Computed properties of Ba2SbO3 (Immm)

Ba2SbO3 was modelled from Ba2BiO3 (Immm) by replacing Bi by Sb.

The geometry is from r2SCAN (our DFT code, 500 eV cutoff) under symmetry constraints. Values from the hybrid HSE06 (our DFT code), PBEsol (our DFT code) and the machine-learned potential MACE-MPA-0 follow a separate relaxation.

Computing times, on virtual CPUs of a shared Intel Xeon server
Method | k-points | One run
r2SCAN (our DFT code) | 10×10×10 | 4.8 min on 1 CPU
PBEsol (our DFT code) | 10×10×10 | 3 min on 2 CPUs
MS-B86bl (VASP) | 10×10×10 | not given
r2SCAN+D3(BJ) (our DFT code) | 10×10×10 | 2.5 min on 2 CPUs
HSE06 (our DFT code) | 8×8×8 | 2.4 min on 6 CPUs
HSEsol (our DFT code) | 8×8×8 | 1.8 min on 6 CPUs
MACE-MPA-0 | n/a | under 1 s on 1 CPU
One run is the wall time to compute the 6-atom cell from scratch, at fixed geometry with those k-points, plus any analysis of its bands, orbitals and charges, which differs between methods.

A machine-learned potential finds that this structure, once disturbed, distorts and gains at least 23 meV per atom. r2SCAN: This metal's phonons change too much with the k-mesh or smearing to give. HSE06 tends to make a metal's bands too wide and its moments too large, so a GGA is often nearer to measurement. The density of states is a broadened average over interpolated bands, and can be 20% or more from the value at the Fermi level itself.

Orthorhombic, Immm (No. 71), with a = 3.813 Å, b = 4.384 Å, c = 13.919 Å
O 2d (0, 1/2, 0), 4i (0, 0, 0.1628)
Ba 4i (0, 0, 0.3503)
Sb 2a (0, 0, 0)

At 0 K, r2SCAN finds it unstable, with imaginary vibration at the zone centre (down to 180i cm⁻¹).

Property | r2SCAN | HSE06 | PBEsol | MACE-MPA-0
Formation energy (eV/atom) | −2.225 | −2.024 | −2.134 | −2.131
Volume per atom (Å³) | 19.39 | 19.24 | 18.86 | 19.83
Bulk modulus (GPa) | n/a | n/a | n/a | 57
Density of states at E_F (states/eV per atom) | 0.14 | 0.12 | 0.14 | n/a

It has no band gap in r2SCAN, and the states at the Fermi level are mainly Sb p and O p. It has none in HSE06 or HSEsol either.